Computed properties of Au3Sn3Bi2Sb (P1)

Au3Sn3Bi2Sb was derived from AuSnSb (R3) by replacing 66.7% of the Sb by Bi in an ordered pattern.

VASP relaxed the cell in r2SCAN, with PBE PAW potentials (Sn_d, Sb, Au, Bi_d), a 450 eV cutoff, Gaussian smearing of 0.1 eV. That geometry also served for the hybrid HSE06 (VASP). A copy was also relaxed with PBEsol (VASP) and the machine-learned potential MACE-MPA-0.

Computing times, on virtual CPUs of a shared AMD EPYC server
Method | k-points | One run
r2SCAN (VASP) | 6×6×6 | 3.7 min on 16 CPUs
PBEsol (VASP) | 6×6×6 | 2.8 min on 8 CPUs
HSE06 (VASP) | 6×6×6 | 2.5 h on 16 CPUs
MACE-MPA-0 | n/a | under 1 s on 1 CPU
One run is the wall time to compute the 9-atom cell from scratch, at fixed geometry with those k-points, plus any analysis of its bands, orbitals and charges, which differs between methods. HSE06 (VASP) takes its exact exchange from every second k-point along each axis.

HSE06 tends to make a metal's bands too wide and its moments too large, so a GGA is often nearer to measurement. The density of states is a broadened average over interpolated bands, and can be 20% or more from the value at the Fermi level itself.

Method | Formation energy (eV/atom) | Volume per atom (Å³) | Bulk modulus (GPa) | Density of states within 0.4 eV of E_F (states/eV per atom)
r2SCAN | 0.023 | 26.52 | n/a | 0.44
HSE06 | n/a | n/a | n/a | 0.38
PBEsol | −0.048 | 25.79 | n/a | 0.46
MACE-MPA-0 | −0.050 | 27.19 | 48 | n/a

It has no band gap in r2SCAN. It has none in HSE06 either.

At 0 K, MACE-MPA-0 finds no imaginary vibration in a supercell of 72 atoms. In r2SCAN it is unstable against its elements.

data_Au3Sn3Bi2Sb
_symmetry_space_group_name_H-M 'P1'
_symmetry_Int_Tables_number 1
_cell_length_a 6.691
_cell_length_b 6.977
_cell_length_c 6.99
_cell_angle_alpha 92.6
_cell_angle_beta 118.27
_cell_angle_gamma 117.86
loop_
_atom_site_label
_atom_site_fract_x
_atom_site_fract_y
_atom_site_fract_z
Sn1 0.2671 0.2881 0.7431
Sn2 0.7701 0.2401 0.0702
Sn3 0.5118 0.2608 0.4601
Bi1 0.5187 0.8259 0.5613
Bi2 0.8749 0.8242 0.3258
Sb1 0.2404 0.8092 0.9354
Au1 0.0116 0.0114 0.0106
Au2 0.3024 0.4951 0.1345
Au3 0.0119 0.5084 0.5134